Relaxed structures: W3GeSi5

The outermost plane of Ge on both faces of a (110) film of W3GeSi5 was replaced by Pd, Sn or Pt. The film has 36 atoms in its cell. They relaxed, at the in-plane lattice that an earlier step gave it.

A (110) film of W3GeSi5, about 9 Å thick, relaxed in PBEsol:
36
Lattice="12.038 -0.0002 0 -0.8611 4.4712 0 0 0 19.8299" pbc="T T F"
Ge 6.544 1.26 6.253
Si 4.566 3.198 6.416
Si 1.25 0.241 6.491
Si 9.061 1.745 6.472
Si 2.141 2.731 6.469
Si 9.952 4.235 6.495
W 3.815 0.735 6.637
W 7.384 3.741 6.61
W -0.417 2.238 6.652
Si 5.116 0.985 8.733
Ge 6.014 3.477 8.737
W 0.006 0.001 8.812
Si 2.561 0.493 8.774
W 7.777 1.498 8.77
Si 10.334 1.99 8.772
Si 0.855 2.483 8.776
W 3.403 2.974 8.809
Si 8.623 3.979 8.776
W 3.833 0.738 11.021
W -0.424 2.237 11.018
Si 1.286 0.248 11.054
Ge 6.444 1.241 11.093
Si 9.053 1.744 11.054
Si 2.13 2.729 11.056
Si 4.685 3.221 11.097
W 7.347 3.733 11.06
Si 9.903 4.226 11.057
W 0.014 0.003 13.178
W 7.815 1.505 13.22
W 3.385 2.97 13.193
Si 10.382 1.999 13.335
Si 0.819 2.476 13.339
Si 2.571 0.495 13.361
Si 4.997 0.962 13.414
Si 8.631 3.981 13.358
Ge 6.113 3.496 13.577

A (110) film of W3GeSi5, about 9 Å thick, relaxed in r2SCAN:
36
Lattice="12.038 -0.0002 0 -0.8611 4.4712 0 0 0 19.8299" pbc="T T F"
Ge 6.565 1.264 6.233
Si 4.541 3.193 6.397
Si 1.244 0.24 6.483
Si 9.068 1.746 6.468
Si 2.134 2.73 6.462
Si 9.959 4.236 6.489
W 3.811 0.734 6.628
W -0.416 2.238 6.646
W 7.39 3.742 6.6
Si 5.109 0.984 8.729
Ge 6.018 3.477 8.728
W 0.007 0.001 8.808
Si 2.562 0.493 8.769
W 7.779 1.498 8.763
Si 10.336 1.991 8.771
Si 0.853 2.483 8.774
W 3.403 2.974 8.802
Si 8.623 3.979 8.772
W 3.833 0.738 11.028
W -0.424 2.237 11.022
Si 1.284 0.247 11.055
Ge 6.448 1.242 11.101
Si 9.053 1.744 11.058
Si 2.131 2.729 11.061
Si 4.678 3.22 11.101
W 7.348 3.734 11.067
Si 9.906 4.226 11.059
W 0.014 0.003 13.184
W 7.821 1.506 13.23
W 3.381 2.97 13.202
Si 10.389 2.001 13.341
Si 0.814 2.475 13.347
Si 2.565 0.494 13.368
Si 4.972 0.957 13.432
Si 8.637 3.982 13.362
Ge 6.134 3.5 13.597

A (110) film of W3GeSi5, about 9 Å thick, with Pd for the outermost Ge, relaxed in PBEsol:
36
Lattice="12.038 -0.0002 0 -0.8611 4.4712 0 0 0 20.323" pbc="T T F"
Pd 6.453 1.243 6.409
Si 4.667 3.217 6.62
Si 1.264 0.243 6.72
Si 8.986 1.73 6.724
Si 2.176 2.738 6.717
Si 9.944 4.234 6.743
W 3.881 0.747 6.887
W 11.604 2.235 6.898
W 7.321 3.728 6.858
Si 2.566 0.494 9.007
Si 5.147 0.991 8.985
W 7.789 1.5 9.042
Si 10.325 1.988 9.022
Si 0.856 2.483 9.021
Ge 6.007 3.475 8.994
Si 8.623 3.979 9.019
W 0.011 0.002 9.051
W 3.404 2.974 9.06
Si 1.286 0.248 11.302
W 3.835 0.738 11.263
Ge 6.437 1.24 11.329
Si 9.053 1.744 11.304
W -0.42 2.238 11.272
Si 2.135 2.73 11.316
Si 4.717 3.227 11.338
W 7.358 3.736 11.281
Si 9.894 4.224 11.301
W 3.451 2.983 13.436
W 11.174 4.47 13.425
W 7.751 1.493 13.465
Si 2.607 0.502 13.606
Si 10.375 1.998 13.58
Si 0.834 2.479 13.603
Si 8.555 3.966 13.599
Si 5.097 0.982 13.703
Pd 6.022 3.478 13.914

A (110) film of W3GeSi5, about 9 Å thick, with Pd for the outermost Ge, relaxed in r2SCAN:
36
Lattice="12.038 -0.0002 0 -0.8611 4.4712 0 0 0 20.323" pbc="T T F"
Pd 6.456 1.243 6.354
Si 4.64 3.212 6.593
Si 1.262 0.243 6.716
Si 8.989 1.731 6.722
Si 2.178 2.738 6.714
Si 9.952 4.235 6.736
W 7.326 3.729 6.842
W 3.882 0.748 6.88
W -0.431 2.235 6.892
W 0.013 0.002 9.045
Si 2.567 0.494 9.004
Si 5.14 0.99 8.989
W 7.793 1.501 9.044
Si 10.329 1.989 9.019
Si 0.854 2.483 9.019
Ge 6.009 3.476 8.975
Si 8.623 3.979 9.014
W 3.404 2.974 9.054
Si 1.285 0.247 11.304
W 3.834 0.738 11.269
Ge 6.44 1.24 11.348
Si 9.053 1.743 11.309
W -0.418 2.238 11.278
Si 2.136 2.73 11.319
Si 4.71 3.226 11.334
W 7.362 3.736 11.279
Si 9.898 4.225 11.304
W -0.001 0 13.431
W 3.451 2.983 13.443
W 7.756 1.494 13.481
Si 2.608 0.502 13.609
Si 10.383 2 13.587
Si 0.831 2.479 13.607
Si 8.558 3.967 13.601
Si 5.071 0.977 13.73
Pd 6.025 3.479 13.969

A (110) film of W3GeSi5, about 9 Å thick, with Sn for the outermost Ge, relaxed in PBEsol:
36
Lattice="12.038 -0.0002 0 -0.8611 4.4712 0 0 0 20.323" pbc="T T F"
Sn 6.495 1.251 6.05
Si 1.244 0.24 6.727
Si 2.12 2.727 6.721
Si 4.533 3.192 6.702
Si 9.966 4.238 6.747
Si 9.09 1.751 6.782
W 7.438 3.751 6.843
W 3.784 0.729 6.884
W -0.414 2.239 6.902
Si 2.556 0.492 9.03
Si 5.127 0.987 8.967
W 7.78 1.498 9.022
Si 10.341 1.991 9.028
Si 0.859 2.484 9.023
Ge 6.02 3.478 8.951
Si 8.632 3.981 9.039
W 0.014 0.003 9.058
W 3.4 2.973 9.065
Si 1.289 0.248 11.3
W 3.831 0.738 11.258
Si 9.062 1.745 11.284
W -0.416 2.238 11.265
Si 2.125 2.728 11.293
W 7.35 3.734 11.301
Si 9.91 4.227 11.295
Ge 6.45 1.242 11.372
Si 4.697 3.223 11.356
W 0.016 0.003 13.421
W 3.354 2.964 13.439
W 7.868 1.515 13.48
Si 8.66 3.986 13.541
Si 2.55 0.491 13.602
Si 4.964 0.956 13.621
Si 10.397 2.002 13.576
Si 0.813 2.475 13.596
Sn 6.065 3.487 14.273

A (110) film of W3GeSi5, about 9 Å thick, with Sn for the outermost Ge, relaxed in r2SCAN:
36
Lattice="12.038 -0.0002 0 -0.8611 4.4712 0 0 0 20.323" pbc="T T F"
Sn 6.506 1.253 5.994
Si 1.244 0.24 6.723
Si 2.118 2.726 6.718
Si 4.52 3.189 6.687
Si 9.971 4.239 6.746
Si 9.087 1.75 6.786
W 7.437 3.751 6.826
W 3.789 0.73 6.875
W -0.415 2.239 6.896
Ge 6.022 3.478 8.936
Si 2.558 0.493 9.026
Si 5.122 0.986 8.966
W 7.781 1.499 9.022
Si 10.342 1.992 9.028
Si 0.856 2.483 9.021
Si 8.63 3.981 9.034
W 0.015 0.003 9.053
W 3.4 2.973 9.059
Si 1.287 0.248 11.302
W 3.83 0.738 11.264
Si 9.061 1.745 11.289
W -0.415 2.239 11.27
Si 2.128 2.728 11.297
W 7.351 3.734 11.301
Si 9.911 4.227 11.295
Ge 6.453 1.243 11.387
Si 4.692 3.222 11.357
W 0.016 0.003 13.427
W 3.358 2.965 13.448
W 7.867 1.515 13.497
Si 8.657 3.986 13.537
Si 2.549 0.491 13.605
Si 4.95 0.953 13.636
Si 10.401 2.003 13.577
Si 0.814 2.475 13.6
Sn 6.075 3.489 14.329

A (110) film of W3GeSi5, about 9 Å thick, with Pt for the outermost Ge, relaxed in PBEsol:
36
Lattice="12.038 -0.0002 0 -0.8611 4.4712 0 0 0 20.323" pbc="T T F"
Pt 6.461 1.244 6.435
Si 4.67 3.218 6.634
Si 1.265 0.244 6.709
Si 9.007 1.735 6.705
Si 2.177 2.738 6.702
Si 9.95 4.235 6.726
W 3.909 0.753 6.885
W -0.431 2.236 6.895
W 7.28 3.72 6.858
W 0.008 0.002 9.048
Si 2.56 0.493 9.001
Si 5.138 0.989 8.999
W 7.787 1.5 9.034
Si 10.325 1.988 9.022
Si 0.852 2.483 9.023
Ge 6.005 3.475 9.016
Si 8.622 3.979 9.014
W 3.402 2.974 9.055
Si 1.282 0.247 11.3
W 3.833 0.738 11.268
Ge 6.435 1.239 11.307
Si 9.052 1.743 11.309
W -0.422 2.237 11.275
Si 2.129 2.729 11.322
Si 4.707 3.225 11.324
W 7.357 3.735 11.289
Si 9.894 4.224 11.301
W -0.001 0 13.428
W 3.478 2.988 13.438
W 7.71 1.485 13.465
Si 2.607 0.502 13.621
Si 10.38 1.999 13.597
Si 0.835 2.479 13.614
Si 8.577 3.97 13.618
Si 5.1 0.982 13.689
Pt 6.03 3.48 13.888

A (110) film of W3GeSi5, about 9 Å thick, with Pt for the outermost Ge, relaxed in r2SCAN:
36
Lattice="12.038 -0.0002 0 -0.8611 4.4712 0 0 0 20.323" pbc="T T F"
Pt 6.465 1.245 6.39
Si 4.653 3.215 6.616
Si 1.265 0.244 6.706
Si 9.009 1.735 6.703
Si 2.181 2.739 6.697
Si 9.955 4.236 6.721
W 7.278 3.72 6.842
W 3.912 0.753 6.877
W -0.429 2.236 6.885
W 0.01 0.002 9.041
Si 2.561 0.493 8.998
Si 5.129 0.988 9.002
W 7.79 1.5 9.036
Si 10.329 1.989 9.017
Si 0.848 2.482 9.02
W 3.401 2.974 9.05
Ge 6.006 3.475 9.002
Si 8.62 3.979 9.011
Si 1.279 0.246 11.303
W 3.832 0.738 11.273
Ge 6.437 1.24 11.321
Si 9.051 1.743 11.312
W -0.42 2.238 11.282
Si 2.13 2.729 11.325
Si 4.699 3.223 11.321
W 7.36 3.736 11.287
Si 9.898 4.225 11.306
W 0.001 0 13.438
W 3.481 2.989 13.446
W 7.709 1.485 13.481
Si 2.612 0.503 13.626
Si 10.386 2 13.602
Si 0.835 2.479 13.617
Si 8.578 3.971 13.62
Si 5.084 0.979 13.707
Pt 6.034 3.481 13.933
